Relaxed structures: In3GaAs4

In In3GaAs4, every As atom was replaced by P or Sb. Each began in the structure of In3GaAs4, and the atoms and the lattice relaxed within its symmetry.

In3GaAs4 (Pmm2), relaxed in r2SCAN (our DFT code):
{"group": "Pmm2", "cell": {"a": 4.238, "b": 8.49, "c": 5.995}, "sites": [["As", "1c", 0.5, 0, 0.4899], ["As", "1d", 0.5, 0.5, 0.5285], ["As", "2g", 0, 0.2623, 0.9897], ["Ga", "1b", 0, 0.5, 0.7532], ["In", "1a", 0, 0, 0.7484], ["In", "2h", 0.5, 0.2592, 0.2503]]}

In3GaAs4 (Pmm2), relaxed in r2SCAN+D4 (our DFT code):
{"group": "Pmm2", "cell": {"a": 4.222, "b": 8.46, "c": 5.974}, "sites": [["As", "1c", 0.5, 0, 0.4899], ["As", "1d", 0.5, 0.5, 0.5287], ["As", "2g", 0, 0.2624, 0.9896], ["Ga", "1b", 0, 0.5, 0.7529], ["In", "1a", 0, 0, 0.7487], ["In", "2h", 0.5, 0.2592, 0.2503]]}

In3GaAs4 (Pmm2), relaxed in WC (SIESTA):
{"group": "Pmm2", "cell": {"a": 4.253, "b": 8.533, "c": 6.019}, "sites": [["As", "1c", 0.5, 0, 0.4901], ["As", "1d", 0.5, 0.5, 0.5273], ["As", "2g", 0, 0.2619, 0.9898], ["Ga", "1b", 0, 0.5, 0.7525], ["In", "1a", 0, 0, 0.7494], ["In", "2h", 0.5, 0.2589, 0.2506]]}

In3GaP4 (Pmm2), relaxed in r2SCAN (our DFT code):
{"group": "Pmm2", "cell": {"a": 4.089, "b": 8.198, "c": 5.796}, "sites": [["Ga", "1b", 0, 0.5, 0.753], ["In", "1a", 0, 0, 0.7489], ["In", "2h", 0.5, 0.2594, 0.2504], ["P", "1c", 0.5, 0, 0.4897], ["P", "1d", 0.5, 0.5, 0.5298], ["P", "2g", 0, 0.2632, 0.9889]]}

In3GaP4 (Pmm2), relaxed in r2SCAN+D4 (our DFT code):
{"group": "Pmm2", "cell": {"a": 4.075, "b": 8.171, "c": 5.776}, "sites": [["Ga", "1b", 0, 0.5, 0.7528], ["In", "1a", 0, 0, 0.7492], ["In", "2h", 0.5, 0.2595, 0.2504], ["P", "1c", 0.5, 0, 0.4897], ["P", "1d", 0.5, 0.5, 0.5299], ["P", "2g", 0, 0.2633, 0.9888]]}

In3GaP4 (Pmm2), relaxed in WC (SIESTA):
{"group": "Pmm2", "cell": {"a": 4.101, "b": 8.219, "c": 5.805}, "sites": [["Ga", "1b", 0, 0.5, 0.7524], ["In", "1a", 0, 0, 0.7492], ["In", "2h", 0.5, 0.2593, 0.2503], ["P", "1c", 0.5, 0, 0.4899], ["P", "1d", 0.5, 0.5, 0.5292], ["P", "2g", 0, 0.2628, 0.9893]]}

In3GaSb4 (Pmm2), relaxed in r2SCAN (our DFT code):
{"group": "Pmm2", "cell": {"a": 4.561, "b": 9.134, "c": 6.442}, "sites": [["Ga", "1b", 0, 0.5, 0.7523], ["In", "1a", 0, 0, 0.7489], ["In", "2h", 0.5, 0.2583, 0.2503], ["Sb", "1c", 0.5, 0, 0.4909], ["Sb", "1d", 0.5, 0.5, 0.5252], ["Sb", "2g", 0, 0.2611, 0.9911]]}

In3GaSb4 (Pmm2), relaxed in r2SCAN+D4 (our DFT code):
{"group": "Pmm2", "cell": {"a": 4.543, "b": 9.095, "c": 6.416}, "sites": [["Ga", "1b", 0, 0.5, 0.7521], ["In", "1a", 0, 0, 0.749], ["In", "2h", 0.5, 0.2584, 0.2502], ["Sb", "1c", 0.5, 0, 0.4909], ["Sb", "1d", 0.5, 0.5, 0.5255], ["Sb", "2g", 0, 0.2611, 0.9911]]}

In3GaSb4 (Pmm2), relaxed in WC (SIESTA):
{"group": "Pmm2", "cell": {"a": 4.564, "b": 9.149, "c": 6.444}, "sites": [["Ga", "1b", 0, 0.5, 0.7517], ["In", "1a", 0, 0, 0.7497], ["In", "2h", 0.5, 0.258, 0.2505], ["Sb", "1c", 0.5, 0, 0.4912], ["Sb", "1d", 0.5, 0.5, 0.5244], ["Sb", "2g", 0, 0.2608, 0.9911]]}

In3GaP4 (Pmm2), held on the lattice of In3GaAs4, relaxed in r2SCAN (our DFT code):
{"group": "Pmm2", "cell": {"a": 4.238, "b": 8.49, "c": 5.995}, "sites": [["Ga", "1b", 0, 0.5, 0.7554], ["In", "1a", 0, 0, 0.7465], ["In", "2h", 0.5, 0.2589, 0.2502], ["P", "1c", 0.5, 0, 0.4903], ["P", "1d", 0.5, 0.5, 0.5278], ["P", "2g", 0, 0.2627, 0.9898]]}

In3GaP4 (Pmm2), held on the lattice of In3GaAs4, relaxed in r2SCAN+D4 (our DFT code):
{"group": "Pmm2", "cell": {"a": 4.222, "b": 8.46, "c": 5.974}, "sites": [["Ga", "1b", 0, 0.5, 0.7551], ["In", "1a", 0, 0, 0.7468], ["In", "2h", 0.5, 0.259, 0.2502], ["P", "1c", 0.5, 0, 0.4903], ["P", "1d", 0.5, 0.5, 0.528], ["P", "2g", 0, 0.2627, 0.9897]]}

In3GaP4 (Pmm2), held on the lattice of In3GaAs4, relaxed in WC (SIESTA):
{"group": "Pmm2", "cell": {"a": 4.253, "b": 8.534, "c": 6.019}, "sites": [["Ga", "1b", 0, 0.5, 0.7545], ["In", "1a", 0, 0, 0.7472], ["In", "2h", 0.5, 0.2586, 0.2503], ["P", "1c", 0.5, 0, 0.4906], ["P", "1d", 0.5, 0.5, 0.5268], ["P", "2g", 0, 0.2622, 0.9901]]}
